Relaxed structures from a DFT study of Mg on B's site in BN (F-43m)

They can include metastable forms, forms that only their symmetry keeps from distorting, and reference structures, such as a clean host or a free molecule. Many lattices were held, and may come from another functional.

A supercell with the defect (31 B, 1 Mg and 32 N atoms, charge +1, net moment 2 μB), relaxed in r2SCAN:
64
Lattice="0 7.2267 0 -7.2267 0 0 0 0 7.2267" pbc="T T T"
B -5.387 1.84 0.012
B -1.836 1.83 -0.001
B -3.609 3.618 0.014
B -5.396 5.391 -0.001
B -1.827 5.399 0.037
N -2.713 0.9 0.903
N -4.492 2.735 0.912
N -0.904 2.708 0.904
N -6.327 4.514 0.903
N -2.735 4.491 0.909
N -4.518 6.323 0.904
N -1.037 6.19 1.037
N -6.157 1.07 1.067
B -5.396 0.001 1.836
B -3.603 1.81 1.81
B 0.001 1.83 1.836
B -5.416 3.624 1.81
B -1.813 3.612 1.813
B -3.615 5.413 1.813
B -0.037 5.399 1.827
B -1.827 7.19 1.827
N -4.493 0.915 2.735
N -0.903 0.9 2.713
N -6.312 2.733 2.735
N -2.711 2.709 2.711
N -4.517 4.515 2.711
N -0.909 4.491 2.735
N -6.327 6.324 2.713
N -2.735 6.318 2.735
B -7.226 0.001 3.612
B -5.415 1.811 3.621
B -1.81 1.81 3.603
B -3.614 3.613 3.614
B -0.014 3.618 3.609
B -5.416 5.417 3.603
B -1.813 5.413 3.615
B -3.609 7.213 3.609
N -6.325 0.901 4.517
N -2.735 0.915 4.493
N -4.517 2.709 4.517
N -0.912 2.735 4.492
N -6.312 4.491 4.493
N -2.711 4.515 4.517
N -4.492 6.315 4.492
N -0.904 6.323 4.518
B -1.836 0.001 5.396
B -3.621 1.811 5.415
B -0.012 1.84 5.387
B -5.415 3.606 5.415
B -1.81 3.624 5.416
B -3.603 5.417 5.416
B 0.001 5.391 5.396
B -5.387 7.215 5.387
N -1.067 1.07 6.157
N -6.157 6.159 6.157
N -4.517 0.901 6.325
N -6.325 2.71 6.325
N -2.735 2.733 6.312
N -4.493 4.491 6.312
N -0.903 4.514 6.327
N -2.713 6.324 6.327
Mg -7.214 0.013 7.214
B -3.612 0.001 7.226
B -7.226 3.615 7.226

A supercell with the defect (107 B, 1 Mg and 108 N atoms, charge +1, net moment 2 μB), relaxed in r2SCAN:
216
Lattice="0 10.84 0 -10.84 0 0 0 0 10.84" pbc="T T T"
B -7.222 0 0
B -3.617 0 0
B -8.999 1.841 0.018
B -5.42 1.81 -0.001
B -3.627 3.627 0.005
B 0 3.618 0
B -9.03 5.42 -0.001
B -5.419 5.421 0.005
B -1.809 5.421 0.001
B -7.213 7.213 0.005
B -3.627 7.214 0.006
B 0 7.223 0
B -5.419 9.031 0.001
B -1.837 9.003 0.04
N -6.321 0.906 0.905
N -2.714 0.901 0.901
N -8.092 2.748 0.913
N -4.519 2.713 0.904
N -0.902 2.714 0.902
N -9.934 4.519 0.905
N -6.316 4.524 0.906
N -2.713 4.519 0.905
N -8.127 6.321 0.904
N -4.525 6.315 0.905
N -0.905 6.321 0.905
N -9.939 8.126 0.901
N -6.321 8.127 0.905
N -2.746 8.094 0.909
N -8.126 9.938 0.902
N -4.519 9.935 0.905
N -1.045 9.795 1.045
N -9.771 1.069 1.061
B -9.007 0.011 1.839
B -5.419 -0.001 1.809
B -10.829 1.833 1.839
B -7.211 1.815 1.815
B -3.615 1.805 1.808
B -9.025 3.629 1.815
B -5.417 3.617 1.81
B -1.81 3.616 1.81
B -7.223 5.423 1.81
B -3.617 5.419 1.811
B -0.001 5.421 1.809
B -9.035 7.225 1.808
B -5.422 7.223 1.811
B -1.817 7.213 1.817
B -7.224 9.03 1.81
B -3.627 9.023 1.817
B -0.04 9.003 1.837
B -1.837 10.801 1.837
N -8.096 0.915 2.743
N -4.519 0.904 2.713
N -0.901 0.901 2.714
N -9.925 2.744 2.743
N -6.315 2.717 2.716
N -2.71 2.709 2.71
N -8.123 4.525 2.716
N -4.517 4.516 2.713
N -0.905 4.519 2.713
N -9.936 6.321 2.713
N -6.324 6.323 2.713
N -2.717 6.315 2.717
N -8.131 8.13 2.71
N -4.525 8.123 2.717
N -0.909 8.094 2.746
N -9.939 9.939 2.714
N -6.321 9.935 2.713
N -2.746 9.931 2.746
B 0 0 3.617
B -9.026 1.814 3.63
B -5.417 1.807 3.616
B -1.808 1.805 3.615
B -7.224 3.616 3.617
B -3.614 3.613 3.614
B -0.005 3.627 3.627
B -9.033 5.423 3.616
B -5.421 5.42 3.616
B -1.811 5.419 3.617
B -7.227 7.226 3.614
B -3.617 7.223 3.617
B -0.006 7.214 3.626
B -9.035 9.032 3.615
B -5.422 9.029 3.617
B -1.817 9.023 3.627
B -7.213 10.835 3.627
B -3.626 10.834 3.626
N -9.934 0.906 4.52
N -6.317 0.907 4.523
N -2.713 0.904 4.519
N -8.123 2.717 4.524
N -4.517 2.712 4.517
N -0.904 2.713 4.519
N -9.933 4.523 4.523
N -6.322 4.518 4.519
N -2.713 4.516 4.517
N -8.128 6.323 4.517
N -4.519 6.321 4.519
N -0.905 6.315 4.525
N -9.936 8.127 4.519
N -6.324 8.127 4.517
N -2.717 8.123 4.525
N -8.127 9.936 4.519
N -4.525 9.935 4.525
N -0.905 9.935 4.519
B -9.03 0.001 5.42
B -1.809 -0.001 5.419
B -7.223 1.808 5.422
B -3.616 1.807 5.417
B 0.001 1.81 5.42
B -9.032 3.617 5.422
B -5.42 3.613 5.42
B -1.81 3.617 5.417
B -7.227 5.42 5.42
B -3.616 5.419 5.421
B -0.005 5.421 5.419
B -9.033 7.224 5.417
B -5.421 7.225 5.421
B -1.811 7.223 5.422
B -7.223 9.03 5.417
B -3.617 9.029 5.422
B -0.001 9.031 5.419
B -5.419 10.835 5.419
N -8.126 0.905 6.32
N -4.523 0.907 6.317
N -0.905 0.906 6.321
N -9.935 2.714 6.32
N -6.323 2.713 6.323
N -2.716 2.717 6.315
N -8.127 4.517 6.323
N -4.519 4.518 6.322
N -0.906 4.524 6.316
N -9.933 6.317 6.317
N -6.322 6.321 6.322
N -2.713 6.323 6.324
N -8.123 8.124 6.315
N -4.517 8.127 6.324
N -0.905 8.127 6.321
N -9.934 9.935 6.321
N -6.316 9.934 6.316
N -2.713 9.935 6.321
B -7.211 0.002 7.211
B 0 0 7.222
B -9.03 1.81 7.223
B -5.422 1.808 7.223
B -1.815 1.815 7.211
B -10.838 3.629 7.211
B -7.226 3.614 7.226
B -3.617 3.616 7.224
B -9.032 5.418 7.223
B -5.42 5.42 7.227
B -1.81 5.423 7.223
B -7.224 7.223 7.224
B -3.614 7.226 7.227
B -0.005 7.213 7.213
B -9.025 9.026 7.211
B -5.417 9.03 7.223
B -1.81 9.03 7.224
B -3.627 10.835 7.213
N -9.937 0.903 8.124
N -6.32 0.905 8.126
N -2.743 0.915 8.096
N -8.129 2.711 8.129
N -4.524 2.717 8.123
N -0.913 2.748 8.092
N -9.935 4.52 8.126
N -6.323 4.517 8.127
N -2.716 4.525 8.123
N -8.123 6.316 8.123
N -4.517 6.323 8.128
N -0.904 6.321 8.127
N -9.925 8.097 8.096
N -6.315 8.124 8.123
N -2.71 8.13 8.131
N -8.092 9.927 8.092
N -4.519 9.936 8.127
N -0.902 9.938 8.126
B -5.42 0.001 9.03
B -1.839 0.011 9.007
B -7.223 1.81 9.03
B -3.63 1.814 9.026
B -0.018 1.841 8.999
B -9.03 3.617 9.03
B -5.422 3.617 9.032
B -1.815 3.629 9.025
B -7.223 5.418 9.032
B -3.616 5.423 9.033
B 0.001 5.42 9.03
B -9.026 7.21 9.026
B -5.417 7.224 9.033
B -1.808 7.225 9.035
B -10.829 9.001 9.007
B -7.211 9.026 9.025
B -3.615 9.032 9.035
B -8.999 10.822 8.999
N -1.061 1.069 9.771
N -9.771 9.779 9.771
N -8.124 0.903 9.937
N -4.52 0.906 9.934
N -9.937 2.716 9.937
N -6.32 2.714 9.935
N -2.743 2.744 9.925
N -8.126 4.52 9.935
N -4.523 4.523 9.933
N -0.905 4.519 9.934
N -9.934 6.32 9.934
N -6.317 6.317 9.933
N -2.713 6.321 9.936
N -8.096 8.097 9.925
N -4.519 8.127 9.936
N -0.901 8.126 9.939
N -6.321 9.935 9.934
N -2.714 9.939 9.939
Mg -10.835 0.005 10.835
B -1.839 1.833 10.829
B -7.211 3.629 10.838
B -9.007 9.001 10.829

A supercell with the defect (31 B, 1 Mg and 32 N atoms, charge +1, net moment 2 μB), relaxed in HSE06:
64
Lattice="0 7.1949 0 -7.1949 0 0 0 0 7.1949" pbc="T T T"
B -3.595 0 0
B -5.359 1.836 0.008
B -1.831 1.825 0.004
B -3.593 3.602 0.014
B 0 3.6 0
B -5.37 5.364 0.004
B -1.822 5.373 0.036
N -2.701 0.895 0.9
N -4.473 2.722 0.908
N -0.901 2.696 0.9
N -6.3 4.493 0.9
N -2.724 4.471 0.905
N -4.499 6.294 0.9
N -1.034 6.16 1.034
N -6.124 1.07 1.067
B -3.587 1.803 1.802
B -0.004 1.825 1.831
B -5.392 3.608 1.802
B -1.806 3.596 1.806
B -3.599 5.389 1.806
B -0.036 5.373 1.822
B -5.37 7.191 1.831
B -1.822 7.159 1.822
N -4.475 0.91 2.723
N -0.9 0.895 2.701
N -6.285 2.72 2.723
N -2.7 2.697 2.7
N -4.498 4.495 2.7
N -0.905 4.471 2.724
N -6.3 6.295 2.701
N -2.724 6.29 2.724
B 0 0 3.595
B -5.391 1.804 3.605
B -1.802 1.803 3.587
B -3.597 3.598 3.597
B -0.014 3.602 3.593
B -5.392 5.392 3.587
B -1.806 5.389 3.599
B -3.593 7.181 3.593
N -6.298 0.897 4.497
N -2.723 0.91 4.475
N -4.498 2.697 4.498
N -0.908 2.722 4.473
N -6.285 4.472 4.475
N -2.7 4.495 4.498
N -4.473 6.287 4.473
N -0.901 6.294 4.499
B -3.605 1.804 5.391
B -0.008 1.836 5.359
B -5.391 3.59 5.391
B -1.802 3.608 5.392
B -3.587 5.392 5.392
B -0.004 5.364 5.37
B -5.359 7.187 5.359
B -1.831 7.191 5.37
N -1.067 1.07 6.124
N -6.124 6.128 6.124
N -4.497 0.897 6.298
N -6.298 2.697 6.298
N -2.723 2.72 6.285
N -4.475 4.472 6.285
N -0.9 4.493 6.3
N -2.701 6.295 6.3
Mg -7.183 0.012 7.183

A supercell with the defect (31 B, 1 Mg and 32 N atoms, charge +1, net moment 2 μB), relaxed in PBEsol:
64
Lattice="0 7.2134 0 -7.2134 0 0 0 0 7.2134" pbc="T T T"
B -3.605 0.001 -0.001
B -5.378 1.835 0.012
B -3.603 3.61 0.013
B 0.001 3.608 -0.001
B -1.825 5.389 0.034
N -2.708 0.898 0.902
N -4.483 2.73 0.911
N -0.902 2.704 0.902
N -6.315 4.505 0.902
N -2.73 4.483 0.907
N -4.509 6.311 0.902
N -1.038 6.175 1.038
N -6.143 1.071 1.068
B -5.386 0.002 1.833
B -7.212 1.827 1.833
B -3.598 1.806 1.807
B -5.407 3.616 1.807
B -1.809 3.605 1.809
B -3.608 5.404 1.809
B -0.034 5.389 1.825
B -1.825 7.179 1.825
N -4.484 0.913 2.731
N -0.902 0.898 2.708
N -6.301 2.729 2.731
N -2.706 2.705 2.706
N -4.509 4.507 2.706
N -0.907 4.483 2.73
N -6.315 6.312 2.708
N -2.73 6.307 2.73
B 0.001 0.001 3.605
B -5.406 1.807 3.614
B -1.807 1.806 3.598
B -3.607 3.606 3.607
B -0.013 3.61 3.603
B -5.407 5.407 3.598
B -1.809 5.404 3.608
B -3.603 7.2 3.603
N -6.314 0.899 4.508
N -2.731 0.913 4.484
N -4.509 2.705 4.509
N -0.911 2.73 4.483
N -6.301 4.482 4.484
N -2.706 4.507 4.509
N -4.483 6.302 4.483
N -0.902 6.311 4.509
B -1.833 0.002 5.386
B -3.614 1.807 5.406
B -0.012 1.835 5.378
B -5.406 3.599 5.406
B -1.807 3.616 5.407
B -7.212 5.381 5.386
B -3.598 5.407 5.407
B -5.378 7.201 5.378
N -1.068 1.071 6.143
N -6.143 6.145 6.143
N -4.508 0.899 6.314
N -6.314 2.705 6.314
N -2.731 2.729 6.301
N -4.484 4.482 6.301
N -0.902 4.505 6.315
N -2.708 6.312 6.315
Mg -7.2 0.013 7.2
B -1.833 1.827 7.212
B -5.386 5.381 7.212
